La4AsN3 (Pm-3m)

La4AsN3 was derived from LaN (Fm-3m) by replacing 25% of the N by As in an ordered pattern.

Method
PBE: plane-wave DFT (VASP), gave the structure
MACE-MPA-0: machine-learned potential, relaxed for itself
r2SCAN: meta-GGA DFT (VASP), at the PBE geometry

Computing times, on virtual CPUs of a shared server
Method | k-points | One run
PBE (VASP) | 5×5×5 | 2.4 min on 1 CPU
r2SCAN (VASP) | 5×5×5 | 5.4 min on 1 CPU
MACE-MPA-0 | n/a | under 1 s on 1 CPU
One run is the wall time to compute the 8-atom cell from scratch, at fixed geometry with those k-points, plus any analysis of its bands, orbitals and charges, which differs between methods.

A machine-learned potential finds that this structure, once disturbed, distorts and gains at least 179 meV per atom.

Properties
Property | PBE | MACE-MPA-0 | r2SCAN
Band gap (eV) | 0.00 | n/a | 0.21
Formation energy (eV/atom) | −1.059 | −1.123 | n/a
Volume per atom (Å³) | 21.79 | 21.54 | n/a
Bulk modulus (GPa) | 94 | 96 | n/a

It has no band gap in PBE.

Stability
At 0 K, PBE finds it unstable, with imaginary vibration at the zone centre (down to 282i cm⁻¹).

Structure
The crystal is cubic (Pm-3m). Its primitive cell in JSON:
{"lattice_angstrom": [[0.0, -5.5865, 0.0], [0.0, 0.0, -5.5865], [5.5865, 0.0, 0.0]], "species": ["As", "N", "N", "N", "La", "La", "La", "La"], "fractional": [[0.5, 0.5, 0.5], [0.5, 0.0, 0.0], [0.0, 0.5, 0.0], [0.0, 0.0, 0.5], [0.0, 0.0, 0.0], [0.0, 0.5, 0.5], [0.5, 0.0, 0.5], [0.5, 0.5, 0.0]]}